Relaxed structures: La2PSb

In La2PSb, every La atom was replaced by Sc, Y or Nd. Each began in the structure of La2PSb, and the atoms and the lattice relaxed within its symmetry.

La2PSb (P4/mmm), relaxed in LDA+U (VASP):
{"group": "P4/mmm", "cell": {"a": 4.377, "c": 6.196}, "sites": [["La", "1a", 0, 0, 0], ["La", "1d", 0.5, 0.5, 0.5], ["P", "1c", 0.5, 0.5, 0], ["Sb", "1b", 0, 0, 0.5]]}

Sc2PSb (P4/mmm), relaxed in LDA+U (VASP):
{"group": "P4/mmm", "cell": {"a": 3.891, "c": 5.505}, "sites": [["P", "1c", 0.5, 0.5, 0], ["Sb", "1b", 0, 0, 0.5], ["Sc", "1a", 0, 0, 0], ["Sc", "1d", 0.5, 0.5, 0.5]]}

Sc2PSb (P4/mmm), relaxed in TM (VASP):
{"group": "P4/mmm", "cell": {"a": 3.943, "c": 5.586}, "sites": [["P", "1c", 0.5, 0.5, 0], ["Sb", "1b", 0, 0, 0.5], ["Sc", "1a", 0, 0, 0], ["Sc", "1d", 0.5, 0.5, 0.5]]}

Y2PSb (P4/mmm), relaxed in LDA+U (VASP):
{"group": "P4/mmm", "cell": {"a": 4.125, "c": 5.84}, "sites": [["P", "1c", 0.5, 0.5, 0], ["Sb", "1b", 0, 0, 0.5], ["Y", "1a", 0, 0, 0], ["Y", "1d", 0.5, 0.5, 0.5]]}

Y2PSb (P4/mmm), relaxed in r2SCAN (VASP):
{"group": "P4/mmm", "cell": {"a": 4.216, "c": 5.973}, "sites": [["P", "1c", 0.5, 0.5, 0], ["Sb", "1b", 0, 0, 0.5], ["Y", "1a", 0, 0, 0], ["Y", "1d", 0.5, 0.5, 0.5]]}

Y2PSb (P4/mmm), relaxed in TM (VASP):
{"group": "P4/mmm", "cell": {"a": 4.176, "c": 5.916}, "sites": [["P", "1c", 0.5, 0.5, 0], ["Sb", "1b", 0, 0, 0.5], ["Y", "1a", 0, 0, 0], ["Y", "1d", 0.5, 0.5, 0.5]]}

Y2PSb (P4/mmm), relaxed in HSE06 (our DFT code):
{"group": "P4/mmm", "cell": {"a": 4.202, "c": 5.954}, "sites": [["P", "1c", 0.5, 0.5, 0], ["Sb", "1b", 0, 0, 0.5], ["Y", "1a", 0, 0, 0], ["Y", "1d", 0.5, 0.5, 0.5]]}

Nd2PSb (P4/mmm), held on the lattice of La2PSb, spin-polarized, relaxed in PBEsol (our DFT code):
{"group": "P4/mmm", "cell": {"a": 4.406, "c": 6.238}, "sites": [["Nd", "1a", 0, 0, 0], ["Nd", "1d", 0.5, 0.5, 0.5], ["P", "1c", 0.5, 0.5, 0], ["Sb", "1b", 0, 0, 0.5]]}

Nd2PSb (P4/mmm), held on the lattice of La2PSb, spin-polarized, relaxed in HSE06 (our DFT code):
{"group": "P4/mmm", "cell": {"a": 4.458, "c": 6.313}, "sites": [["Nd", "1a", 0, 0, 0], ["Nd", "1d", 0.5, 0.5, 0.5], ["P", "1c", 0.5, 0.5, 0], ["Sb", "1b", 0, 0, 0.5]]}
